Relaxed structures: MgSn5O6

Hydrostatic pressure was applied to MgSn5O6. The atoms and the lattice relaxed at each pressure.

MgSn5O6 (Cm), at 3 GPa, relaxed in r2SCAN+D3(BJ) (VASP):
{"group": "Cm", "cell": {"a": 10.398, "b": 5.317, "c": 6.98, "beta": 99.96}, "sites": [["Mg", "2a", 0.047, 0.5, 0.4572], ["O", "4b", 0.0828, 0.2482, 0.6695], ["O", "4b", 0.2564, 0.2491, 0.9949], ["O", "4b", 0.4204, 0.2513, 0.3268], ["Sn", "2a", 0.0873, 0.5, 0.9197], ["Sn", "2a", 0.2501, 0, 0.74], ["Sn", "2a", 0.2543, 0, 0.2417], ["Sn", "2a", 0.415, 0.5, 0.5771], ["Sn", "2a", 0.4272, 0.5, 0.0819]]}

MgSn5O6 (Cm), at 3 GPa, relaxed in PBE+D3(BJ) (VASP):
{"group": "Cm", "cell": {"a": 10.382, "b": 5.374, "c": 6.983, "beta": 98.7}, "sites": [["Mg", "2a", 0.0454, 0.5, 0.456], ["O", "4b", 0.0848, 0.2489, 0.6671], ["O", "4b", 0.2561, 0.2492, 0.9953], ["O", "4b", 0.4195, 0.2509, 0.3276], ["Sn", "2a", 0.0864, 0.5, 0.9201], ["Sn", "2a", 0.2518, 0, 0.2442], ["Sn", "2a", 0.2524, 0, 0.7383], ["Sn", "2a", 0.4153, 0.5, 0.5809], ["Sn", "2a", 0.4278, 0.5, 0.0806]]}

MgSn5O6 (Cm), at 6 GPa, relaxed in r2SCAN+D3(BJ) (VASP):
{"group": "Cm", "cell": {"a": 10.156, "b": 5.274, "c": 6.862, "beta": 98.95}, "sites": [["Mg", "2a", 0.0513, 0.5, 0.4536], ["O", "4b", 0.0824, 0.2481, 0.6696], ["O", "4b", 0.2562, 0.2493, 0.9954], ["O", "4b", 0.4207, 0.2513, 0.3266], ["Sn", "2a", 0.0844, 0.5, 0.9221], ["Sn", "2a", 0.2519, 0, 0.7377], ["Sn", "2a", 0.2523, 0, 0.2453], ["Sn", "2a", 0.4122, 0.5, 0.5786], ["Sn", "2a", 0.4293, 0.5, 0.0793]]}

MgSn5O6 (Cm), at 6 GPa, relaxed in PBE+D3(BJ) (VASP):
{"group": "Cm", "cell": {"a": 10.122, "b": 5.328, "c": 6.864, "beta": 97.63}, "sites": [["Mg", "2a", 0.0502, 0.5, 0.4523], ["O", "4b", 0.0844, 0.2488, 0.6673], ["O", "4b", 0.2557, 0.2493, 0.9962], ["O", "4b", 0.4202, 0.2509, 0.3271], ["Sn", "2a", 0.083, 0.5, 0.9225], ["Sn", "2a", 0.2498, 0, 0.2481], ["Sn", "2a", 0.2543, 0, 0.7365], ["Sn", "2a", 0.4122, 0.5, 0.5819], ["Sn", "2a", 0.43, 0.5, 0.0776]]}

MgSn5O6 (Cm), at 9 GPa, relaxed in r2SCAN+D3(BJ) (VASP):
{"group": "Cm", "cell": {"a": 9.977, "b": 5.236, "c": 6.775, "beta": 98.29}, "sites": [["Mg", "2a", 0.055, 0.5, 0.4508], ["O", "4b", 0.082, 0.2481, 0.6697], ["O", "4b", 0.256, 0.2494, 0.9959], ["O", "4b", 0.4211, 0.2512, 0.3264], ["Sn", "2a", 0.0821, 0.5, 0.9238], ["Sn", "2a", 0.251, 0, 0.2482], ["Sn", "2a", 0.253, 0, 0.7363], ["Sn", "2a", 0.41, 0.5, 0.5794], ["Sn", "2a", 0.4308, 0.5, 0.0774]]}

MgSn5O6 (Cm), at 9 GPa, relaxed in PBE+D3(BJ) (VASP):
{"group": "Cm", "cell": {"a": 9.931, "b": 5.288, "c": 6.774, "beta": 96.9}, "sites": [["Mg", "2a", 0.0543, 0.5, 0.4493], ["O", "4b", 0.084, 0.2488, 0.6674], ["O", "4b", 0.2552, 0.2495, 0.997], ["O", "4b", 0.4209, 0.2508, 0.3266], ["Sn", "2a", 0.0803, 0.5, 0.9245], ["Sn", "2a", 0.2483, 0, 0.2514], ["Sn", "2a", 0.2556, 0, 0.7354], ["Sn", "2a", 0.4099, 0.5, 0.5824], ["Sn", "2a", 0.4315, 0.5, 0.0752]]}
